Relaxed structures: TaNbSe8

Biaxial strain was applied to TaNbSe8 in the (001) plane. Positive strain is tensile. The atoms and the rest of the lattice relaxed, so that the only stress is the imposed one.

TaNbSe8 (P422), -0.75% biaxial strain in the (001) plane, relaxed in PBE (GPAW):
{"group": "P422", "cell": {"a": 5.943, "c": 6.481}, "sites": [["Nb", "1a", 0, 0, 0], ["Se", "8p", 0.1368, 0.3337, 0.7496], ["Ta", "1b", 0, 0, 0.5]]}

TaNbSe8 (P422), -1.5% biaxial strain in the (001) plane, relaxed in PBE (GPAW):
{"group": "P422", "cell": {"a": 5.898, "c": 6.494}, "sites": [["Nb", "1a", 0, 0, 0], ["Se", "8p", 0.1388, 0.3347, 0.7496], ["Ta", "1b", 0, 0, 0.5]]}

TaNbSe8 (P422), -2.25% biaxial strain in the (001) plane, relaxed in PBE (GPAW):
{"group": "P422", "cell": {"a": 5.853, "c": 6.507}, "sites": [["Nb", "1a", 0, 0, 0], ["Se", "8p", 0.1407, 0.3356, 0.7496], ["Ta", "1b", 0, 0, 0.5]]}

TaNbSe8 (P422), -2.25% biaxial strain in the (001) plane, other dimensions held, relaxed in PBE (GPAW):
{"group": "P422", "cell": {"a": 5.853, "c": 6.471}, "sites": [["Nb", "1a", 0, 0, 0], ["Se", "8p", 0.141, 0.3361, 0.7497], ["Ta", "1b", 0, 0, 0.5]]}
